Relaxed structures: SnZnS2

In SnZnS2, every S atom was replaced by Se or Te. Each began in the structure of SnZnS2, and the atoms and the lattice relaxed within its symmetry.

SnZnSe2 (P4mm), unstable to distortion according to a learned potential, relaxed in rev-vdW-DF2 (VASP):
{"group": "P4mm", "cell": {"a": 5.071, "c": 3.937}, "sites": [["Se", "2c", 0, 0.5, 0.0847], ["Sn", "1b", 0.5, 0.5, 0.7044], ["Zn", "1a", 0, 0, 0.1263]]}

SnZnSe2 (P4mm), held on the lattice of SnZnS2, relaxed in rev-vdW-DF2 (VASP):
{"group": "P4mm", "cell": {"a": 4.822, "c": 3.86}, "sites": [["Se", "2c", 0, 0.5, 0.0724], ["Sn", "1b", 0.5, 0.5, 0.6599], ["Zn", "1a", 0, 0, 0.1953]]}
